Relaxed structures from a DFT study of 3C-SiC (F-43m) with N on 1.56% of the C sites (7.6×10²⁰ cm⁻³); periodic array of neutral dopants, at the undoped r2SCAN lattice

They can include metastable forms, forms that only their symmetry keeps from distorting, and reference structures, such as a clean host or a free molecule. Many lattices were held, and may come from another functional.

A doped cell (63 C, 1 N and 64 Si atoms), relaxed in r2SCAN on the undoped crystal's lattice:
128
Lattice="0 8.7134 8.7134 8.7134 0 8.7134 8.7134 8.7134 0" pbc="T T T"
C 1.094 1.077 1.077
C 3.268 3.267 1.089
C 5.446 5.446 1.089
C 7.636 7.619 1.077
Si 4.356 2.178 2.178
Si 6.535 4.357 2.178
Si 8.713 6.534 2.185
Si 10.892 8.714 2.185
C 3.268 1.089 3.267
C 1.09 3.268 3.268
C 5.446 3.268 3.268
C 3.268 5.446 3.268
C 7.624 5.446 3.267
C 5.446 7.623 3.268
C 9.803 7.624 3.268
C 7.625 9.801 3.267
Si 6.535 2.178 4.357
Si 4.356 4.357 4.357
Si 8.713 4.359 4.359
Si 6.537 6.535 4.359
Si 10.892 6.534 4.36
Si 8.713 8.714 4.36
Si 13.068 8.713 4.359
Si 6.536 10.891 4.357
Si 10.892 10.889 4.359
C 5.446 1.089 5.446
C 3.268 3.268 5.446
C 7.624 3.267 5.446
C 5.445 5.446 5.446
C 9.802 5.446 5.446
C 7.625 7.624 5.446
C 11.981 7.624 5.446
C 5.445 9.801 5.447
C 9.803 9.802 5.446
C 7.625 11.981 5.447
C 1.094 5.458 5.458
C 3.256 7.619 5.458
Si 8.713 2.185 6.534
Si 6.537 4.359 6.535
Si 10.892 4.36 6.534
Si 4.363 6.534 6.534
Si 8.713 6.535 6.535
Si 13.067 6.534 6.534
Si 6.538 8.714 6.534
Si 10.892 8.713 6.535
Si 15.242 8.714 6.534
Si 8.713 10.888 6.534
Si 13.068 10.889 6.535
Si 10.892 13.063 6.534
C 7.636 1.077 7.619
C 5.446 3.268 7.623
C 9.803 3.268 7.624
C 7.625 5.446 7.624
C 11.981 5.446 7.624
C 3.256 5.458 7.619
N 1.089 7.624 7.624
C 5.446 7.624 7.624
C 9.803 7.624 7.624
C 14.159 7.624 7.624
C 3.256 9.791 7.629
C 7.624 9.802 7.624
C 11.981 9.802 7.624
C 5.446 11.981 7.625
C 9.803 11.98 7.624
C 7.636 14.171 7.629
Si 10.892 2.185 8.714
Si 8.713 4.36 8.714
Si 13.068 4.359 8.713
Si 6.538 6.534 8.714
Si 10.892 6.535 8.713
Si 15.242 6.534 8.714
Si 4.363 8.714 8.714
Si 8.713 8.713 8.713
Si 13.067 8.714 8.714
Si 17.41 8.73 8.73
Si 6.537 10.889 8.713
Si 10.892 10.888 8.714
Si 15.249 10.891 8.718
Si 8.713 13.063 8.714
Si 13.069 13.071 8.718
Si 10.908 15.232 8.73
C 7.625 3.267 9.801
C 5.445 5.447 9.801
C 9.803 5.446 9.802
C 3.256 7.629 9.791
C 7.624 7.624 9.802
C 11.981 7.624 9.802
C 5.445 9.803 9.803
C 9.802 9.802 9.802
C 14.16 9.801 9.801
C 7.624 11.982 9.803
C 11.98 11.981 9.801
C 9.798 14.171 9.791
Si 6.536 4.357 10.891
Si 10.892 4.359 10.889
Si 8.713 6.534 10.888
Si 13.068 6.535 10.889
Si 6.537 8.713 10.889
Si 10.892 8.714 10.888
Si 15.249 8.718 10.891
Si 8.713 10.889 10.889
Si 13.07 10.891 10.891
Si 17.422 10.891 10.891
Si 10.896 13.071 10.891
Si 13.069 15.244 10.891
C 7.625 5.447 11.981
C 5.446 7.625 11.981
C 9.803 7.624 11.98
C 7.624 9.803 11.982
C 11.98 9.801 11.981
C 9.801 11.981 11.981
C 14.159 11.981 11.981
C 11.98 14.16 11.98
Si 10.892 6.534 13.063
Si 8.713 8.714 13.063
Si 13.069 8.718 13.071
Si 10.896 10.891 13.071
Si 13.07 13.071 13.071
Si 17.422 13.071 13.071
Si 15.249 15.244 13.071
C 7.636 7.629 14.171
C 9.798 9.791 14.171
C 11.98 11.98 14.16
C 14.16 14.16 14.16
Si 10.908 8.73 15.232
Si 13.069 10.891 15.244
Si 15.249 13.071 15.244
Si 17.41 15.232 15.232
